Relaxed structures: Sr2PdNiAs4

In Sr2PdNiAs4, a fraction x of the Sr atoms was replaced by Ca. Every composition used one cell of 16 atoms with 4 of these sites, and the atoms and the lattice relaxed.

Sr2PdNiAs4 (Pm), relaxed in r2SCAN (VASP):
{"group": "Pm", "cell": {"a": 4.463, "b": 4.532, "c": 8.634, "beta": 104.94}, "sites": [["As", "1a", 0.3527, 0, 0.7058], ["As", "1a", 0.6493, 0, 0.2999], ["As", "1b", 0.5725, 0.5, 0.1442], ["As", "1b", 0.8496, 0.5, 0.6988], ["Ni", "1a", 0.7922, 0, 0.5836], ["Pd", "1b", 0.4218, 0.5, 0.8439], ["Sr", "1a", 0.9997, 0, 0.9997], ["Sr", "1b", 0.2113, 0.5, 0.4227]]}

Sr2PdNiAs4 (Pm), relaxed in PBEsol (VASP):
{"group": "Pm", "cell": {"a": 4.403, "b": 4.49, "c": 8.592, "beta": 104.84}, "sites": [["As", "1a", 0.3524, 0, 0.7052], ["As", "1a", 0.6485, 0, 0.2993], ["As", "1b", 0.5736, 0.5, 0.1444], ["As", "1b", 0.8495, 0.5, 0.6989], ["Ni", "1a", 0.7902, 0, 0.5809], ["Pd", "1b", 0.4235, 0.5, 0.847], ["Sr", "1a", 0.9998, 0, 0.9991], ["Sr", "1b", 0.2117, 0.5, 0.4236]]}

Sr3CaPd2Ni2As8 (Cm), relaxed in PBEsol (VASP):
{"group": "Cm", "cell": {"a": 8.735, "b": 8.967, "c": 8.564, "beta": 104.77}, "sites": [["As", "2a", 0.1725, 0, 0.7027], ["As", "2a", 0.1793, 0.5, 0.7024], ["As", "2a", 0.3223, 0, 0.2933], ["As", "2a", 0.3245, 0.5, 0.2927], ["As", "4b", 0.075, 0.2494, 0.3005], ["As", "4b", 0.2134, 0.2499, 0.8555], ["Ca", "2a", 0.0014, 0, 0.0056], ["Ni", "2a", 0.1047, 0, 0.4196], ["Ni", "2a", 0.1057, 0.5, 0.4199], ["Pd", "4b", 0.2876, 0.2499, 0.1508], ["Sr", "2a", 0.5, 0, 0.0002], ["Sr", "4b", 0.3941, 0.2491, 0.5767]]}

SrCaPdNiAs4 (P1), relaxed in r2SCAN (VASP):
16
Lattice="4.5209 4.3787 -0.003 -4.5222 4.3801 0.0053 -0.0076 -2.1875 8.2706" pbc="T T T"
Ca -0.007 4.38 0.038
Pd -2.267 2.192 1.258
Pd 2.259 2.187 1.255
As -0.008 2.205 2.423
As 0.004 6.559 2.433
As -2.261 4.366 2.517
As 2.249 4.392 2.506
Ni -0.004 0.007 3.47
Ni -0.004 4.376 3.467
Ca -2.266 2.191 4.759
Sr 2.267 2.191 4.785
As -0.007 0.042 5.806
As -0.005 4.349 5.81
As -2.258 4.317 7.058
As 2.26 4.436 7.052
Sr 4.502 2.191 8.26

SrCaPdNiAs4 (P1), relaxed in PBEsol (VASP):
16
Lattice="4.4833 4.319 -0.0044 -4.4847 4.3204 0.0052 -0.0088 -2.1591 8.2503" pbc="T T T"
Ca -0.002 4.319 0.039
Pd -2.249 2.161 1.23
Pd 2.239 2.158 1.229
As -0.008 2.172 2.42
As 0.002 6.471 2.426
As -2.243 4.308 2.509
As 2.231 4.331 2.502
Ni -0.004 0.007 3.482
Ni -0.005 4.318 3.481
Ca -2.252 2.16 4.738
Sr 2.251 2.159 4.765
As -0.006 0.04 5.796
As -0.005 4.284 5.799
As -2.241 4.252 7.04
As 2.239 4.383 7.032
Sr 4.46 2.16 8.242

SrCa3Pd2Ni2As8 (Cm), relaxed in PBEsol (VASP):
{"group": "Cm", "cell": {"a": 8.549, "b": 8.952, "c": 8.51, "beta": 104.54}, "sites": [["As", "2a", 0.3244, 0.5, 0.3036], ["As", "2a", 0.3274, 0, 0.3037], ["As", "2a", 0.4543, 0.5, 0.8531], ["As", "2a", 0.4714, 0, 0.8523], ["As", "4b", 0.0729, 0.2506, 0.2915], ["As", "4b", 0.4264, 0.2501, 0.7046], ["Ca", "2a", 0.1436, 0.5, 0.5744], ["Ca", "4b", 0.2508, 0.2495, 0.0033], ["Ni", "4b", 0.3559, 0.2502, 0.4231], ["Pd", "2a", 0.0362, 0.5, 0.1458], ["Pd", "2a", 0.0369, 0, 0.1467], ["Sr", "2a", 0.1446, 0, 0.5786]]}

Ca2PdNiAs4 (Pm), relaxed in r2SCAN (VASP):
{"group": "Pm", "cell": {"a": 4.27, "b": 4.514, "c": 8.501, "beta": 104.54}, "sites": [["As", "1a", 0.3543, 0, 0.7087], ["As", "1a", 0.6495, 0, 0.2962], ["As", "1b", 0.5737, 0.5, 0.1495], ["As", "1b", 0.8461, 0.5, 0.6924], ["Ca", "1a", 0.9994, 0, 0.9988], ["Ca", "1b", 0.2114, 0.5, 0.4227], ["Ni", "1a", 0.7884, 0, 0.5772], ["Pd", "1b", 0.4264, 0.5, 0.8529]]}

Ca2PdNiAs4 (Pm), relaxed in PBEsol (VASP):
{"group": "Pm", "cell": {"a": 4.201, "b": 4.474, "c": 8.508, "beta": 104.29}, "sites": [["As", "1a", 0.3543, 0, 0.7089], ["As", "1a", 0.6462, 0, 0.2955], ["As", "1b", 0.5765, 0.5, 0.1499], ["As", "1b", 0.846, 0.5, 0.6918], ["Ca", "1a", 0.9994, 0, 0.9985], ["Ca", "1b", 0.2118, 0.5, 0.4235], ["Ni", "1a", 0.7867, 0, 0.5737], ["Pd", "1b", 0.4283, 0.5, 0.8566]]}
